Mg2Au4AgAl (R-3m)

The starting structure is a calculated one from the Alexandria database (agm004799267).

Method
r2SCAN: meta-GGA DFT (our DFT code), gave the structure
PBEsol: plane-wave DFT (our DFT code), relaxed for itself
PET-MAD-S 1.6: machine-learned potential, relaxed for itself

Computing times, on virtual CPUs of a shared AMD EPYC server
Method | k-points | One run
r2SCAN (our DFT code) | 10×10×10 | 2.3 min on 1 CPU
r2SCAN (VASP) | 10×10×10 | not given
PBEsol (our DFT code) | 10×10×10 | 77 s on 1 CPU
HSE06 (our DFT code) | 10×10×10 | 2.2 min on 16 CPUs
HSEsol (our DFT code) | 10×10×10 | 3.8 min on 16 CPUs
PET-MAD-S 1.6 | n/a | under 1 s on 1 CPU
One run is the wall time to compute the 8-atom cell from scratch, at fixed geometry with those k-points, plus any analysis of its bands, orbitals and charges, which differs between methods.

The density of states is a broadened average over interpolated bands, and can be 20% or more from the value at the Fermi level itself.

Properties
Property | Method and value
Formation energy (eV/atom) | r2SCAN gives −0.445, PBEsol gives −0.454, PET-MAD-S 1.6 gives −0.438
Volume per atom (Å³) | r2SCAN gives 17.03, PBEsol gives 16.73, PET-MAD-S 1.6 gives 17.15
Bulk modulus (GPa) | PBEsol gives 116, PET-MAD-S 1.6 gives 99
Density of states at E_F (states/eV per atom) | r2SCAN gives 0.25, PBEsol gives 0.26
Highest phonon at Γ (cm⁻¹) | PBEsol gives 271, PET-MAD-S 1.6 gives 260

It has no band gap in r2SCAN. It has none in HSE06 or HSEsol either.

Stability
At 0 K, PET-MAD-S 1.6 finds a vibration that is very soft or unstable.

Structure
The crystal is trigonal, R-3m (No. 166, hexagonal axes), with a = 4.573 Å, c = 22.566 Å. Its sites are Mg 6c (0, 0, 0.2554); Al 3b (0, 0, 1/2); Ag 3a (0, 0, 0); Au 6c (0, 0, 0.1319), 6c (0, 0, 0.3833).